Computed properties of Mg2Ti3GaO8 (R-3m)

This crystal was derived from MgAl2O4 (Fd-3m) by replacing 25% of the Al by Ga in an ordered pattern, then replacing Al by Ti.

How was it computed?
VASP relaxed the cell in r2SCAN, with PBE PAW potentials (O, Mg, Ti_sv, Ga_d), a 520 eV cutoff, Gaussian smearing of 0.1 eV. A copy was also relaxed with PBEsol (VASP) and the machine-learned potential SevenNet-0.

Computing times, on virtual CPUs of a shared Intel Xeon server
Method | k-points | One run
r2SCAN (VASP) | 7×7×7 | not given
PBEsol (VASP) | 7×7×7 | not given
SevenNet-0 | n/a | under 1 s on 1 CPU
PBEsol+DMFT (w2dynamics) | 6×6×6 | 7.3 min on 8 CPUs
One run is the wall time to compute the 14-atom cell from scratch, at fixed geometry with those k-points, plus any analysis of its bands, orbitals and charges, which differs between methods. DMFT's k-points and times are for primitive cells, which can have fewer atoms, and one run covers its bands and all the iterations of its loop.

r2SCAN tends to overstate a metal's moments. r2SCAN often misses the gap of magnetic compounds like this one. Bulk Mg2Ti3GaO8 was computed with parallel spins. At its relaxed geometry under PBEsol, one antiparallel start ends within 15 meV per magnetic atom, so the true order is left open. That test may not hold for r2SCAN, which finds much larger moments.

Where are the atoms?
The crystal is trigonal, R-3m (No. 166, hexagonal axes), with a = 5.925 Å, c = 14.991 Å. Its sites are O 6c (0, 0, 0.2576), 18h (0.1804, 0.3609, 0.0826); Mg 6c (0, 0, 0.1273); Ga 3b (0, 0, 1/2); Ti 9e (0, 1/2, 0).

What does the calculation predict?
Property | r2SCAN | PBEsol | SevenNet-0
Formation energy (eV/atom) | −2.929 | n/a | −2.688
Spin moment per atom (μB) | 0.21 | 0.15 | n/a
Volume per atom (Å³) | 10.85 | n/a | 11.12
Bulk modulus (GPa) | n/a | n/a | 154

It has no band gap in r2SCAN, and the states at the Fermi level are mainly Ti d. The hybrid HSE06 in the program VASP has no result, as it failed a test of convergence. Dynamical mean-field theory (PBEsol+DMFT in w2dynamics; U = 4.6 eV and J = 0.57 eV on Ti d; a static U of 8 eV on O p) describes the paramagnet at 600 K. Such results depend on U and J, and some true Mott insulators stay metals. The paramagnet is a Fermi liquid. It has a mass enhancement of 2.0 and no large unscreened d moment.

What is known of its stability?
At 0 K, SevenNet-0 finds it unstable, with imaginary vibration at the zone centre (down to 41i cm⁻¹).